Tetragonal TbFe4Al8 from first principles

The starting structure is Materials Project mp-3546.

VASP relaxed the atoms and the lattice in PBE, with PBE PAW potentials (Al, Fe_pv, Tb_3), a 520 eV cutoff, Gaussian smearing of 0.1 eV and 6×6×6 k-points along the computed cell's own vectors. The spins are collinear and spin–orbit coupling is left out, so no moment has an orbital part. An atom's moment is the part within a sphere round it, so the atoms' moments needn't add up to the cell's. In a test, such moments on V to Ni lay typically 0.2 to 0.4 μB from measured ordered moments. In a test, a search of spin orders like the one below ended with antiparallel spins for three in four known antiferromagnets, and with parallel ones for seven in eight ferromagnets.

Computing times, on virtual CPUs of a shared server
Method | k-points | Work | Runs | Total CPU time
PBE (VASP) | 6×6×6 | 1 cell of 13 atoms, relaxed | 6 | 3.4 h
A total includes any relaxation, mostly from another method's geometry, and further runs for band edges, spin states, other properties or references, whose cells and meshes can differ.

The 4f electrons of Tb are frozen in the core, as in Tb³⁺, so no computed moment includes theirs. By Hund's rules the free ion has 9 μB, from spin and orbit together, and a crystal's field can lower that. The PBE formation energy is against the pure elements, each relaxed by the same method, and has no fitted corrections. In a test on known compounds, such values lay typically 0.05 eV per atom from measured enthalpies, and over 0.18 in one case of ten. It doesn't show whether the crystal is stable against other compounds.

The crystal is tetragonal (I4/mmm). Its 13-atom cell in POSCAR format:
TbFe4Al8
1.0
-4.3535 4.3535 2.5113
4.3535 -4.3535 2.5113
4.3535 4.3535 -2.5113
Al Fe Tb
8 4 1
Direct
0 0.3406 0.3406
0.3406 0 0.3406
0.6594 0 0.6594
0 0.6594 0.6594
0.5 0.2787 0.7787
0.2787 0.5 0.7787
0.7213 0.5 0.2213
0.5 0.7213 0.2213
0.5 0.5 0.5
0.5 0 0
0 0.5 0
0 0 0.5
0 0 0

Spin moments in μB, without the 4f electrons of Tb, in the same order of atoms:
PBE: −0.02 −0.02 −0.02 −0.02 −0.02 −0.02 −0.02 −0.02 1.48 1.48 1.48 1.48 −0.11

Property | Method and value
Net spin moment of the 13-atom cell, without the 4f electrons of Tb | PBE gives 5.38 μB
Formation energy | PBE gives −0.427 eV/atom
Volume | PBE gives 14.64 Å³ per atom

In PBE the state given has parallel spins, and no gap or one of under 0.1 eV. Its spins started with sizes of 3 μB on Fe. The crystal was first relaxed from a start with parallel spins, and two other patterns of signs were then tried at that geometry. The first state is the one given. The nearest other had antiparallel spins that cancel, and lay 4 meV per atom of Fe above it. So small a difference leaves the true order open. The relaxation kept the symmetry of the atoms and their starting spins. Any distortions of under 0.02 Å were then averaged out.